Relaxed structures: CdZn4S3Se2

In CdZn4S3Se2, a fraction x of the S atoms was replaced by Te. Every composition used one cell of 20 atoms with 6 of these sites, and the atoms and the lattice relaxed.

CdZn4Te3Se2 (Cm), relaxed in LDA (VASP):
{"group": "Cm", "cell": {"a": 7.222, "b": 4.182, "c": 17.374, "beta": 98.0}, "sites": [["Cd", "2a", 0.3693, 0.5, 0.6092], ["Se", "2a", 0.0488, 0, 0.1433], ["Se", "2a", 0.3222, 0, 0.9628], ["Te", "2a", 0.0114, 0.5, 0.5371], ["Te", "2a", 0.2771, 0.5, 0.3342], ["Te", "2a", 0.4223, 0.5, 0.7683], ["Zn", "2a", 0.0021, 0, 0.0028], ["Zn", "2a", 0.2285, 0.5, 0.1834], ["Zn", "2a", 0.2738, 0, 0.822], ["Zn", "2a", 0.4611, 0, 0.3869]]}
